Relaxed structures: Zr2CSi

In Zr2CSi, every Zr atom was replaced by Ti, Nb or Hf. Each began in the structure of Zr2CSi, and the atoms and the lattice relaxed within its symmetry.

Nb2CSi (Pmmn), held on the lattice of Zr2CSi, relaxed in r2SCAN (VASP):
{"group": "Pmmn", "origin": 2, "cell": {"a": 3.328, "b": 5.168, "c": 7.57}, "sites": [["C", "2b", 0.25, 0.75, 0.1003], ["Nb", "2a", 0.25, 0.25, 0.0952], ["Nb", "2a", 0.25, 0.25, 0.7145], ["Si", "2b", 0.25, 0.75, 0.6051]]}

Nb2CSi (Pmmn), held on the lattice of Zr2CSi, relaxed in PBE (VASP):
{"group": "Pmmn", "origin": 2, "cell": {"a": 3.311, "b": 5.161, "c": 7.615}, "sites": [["C", "2b", 0.25, 0.75, 0.0982], ["Nb", "2a", 0.25, 0.25, 0.0965], ["Nb", "2a", 0.25, 0.25, 0.7169], ["Si", "2b", 0.25, 0.75, 0.6001]]}
